Crystal record: AuAlGe2N4 (I-4)

This crystal was modelled from AuInGe2N4 (I-4; itself made from CdGeN2 by substitution) by replacing In by Al.

How was it computed?
Structure relaxed by PBEsol in the program VASP. Also run on that structure: r2SCAN (our DFT code). Relaxed separately: the machine-learned potential PET-OMat-S and LDA (our DFT code).

Computing times, on virtual CPUs of a shared Intel Xeon (Granite Rapids) server
Method | k-points | One run
PBEsol (VASP) | 11×11×11 | not given
LDA (our DFT code) | 11×11×11 | 48 s on 1 CPU
r2SCAN (our DFT code) | 11×11×11 | 6.7 min on 2 CPUs
PET-OMat-S | n/a | under 1 s on 1 CPU
One run is the wall time to compute the 8-atom cell from scratch, at fixed geometry with those k-points, plus any analysis of its bands, orbitals and charges, which differs between methods.

Where are the atoms?
The crystal is tetragonal (I-4). Its primitive cell in JSON:
{"lattice_angstrom": [[-2.2885, 2.2885, -4.4494], [2.2885, -2.2885, -4.4494], [-2.2885, -2.2885, 4.4494]], "species": ["N", "N", "N", "N", "Ge", "Ge", "Al", "Au"], "fractional": [[0.1014, 0.6072, 0.9287], [0.6785, 0.1726, 0.0713], [0.8274, 0.8986, 0.5059], [0.3928, 0.3215, 0.4941], [0.75, 0.25, 0.5], [0.0, 0.0, 0.0], [0.5, 0.5, 0.0], [0.25, 0.75, 0.5]]}

What does the calculation predict?
Property | PBEsol | PET-OMat-S | r2SCAN | LDA
Band gap (eV) | 0.10 | n/a | 0.40 | 0.26
Formation energy (eV/atom) | −0.248 | −0.145 | n/a | −0.382
Volume per atom (Å³) | 11.65 | 12.05 | n/a | 11.38

In GPAW, PBEsol gives a formation energy of −0.193 eV/atom.

What is known of its stability?
At 0 K, PET-OMat-S finds a vibration that is very soft or unstable.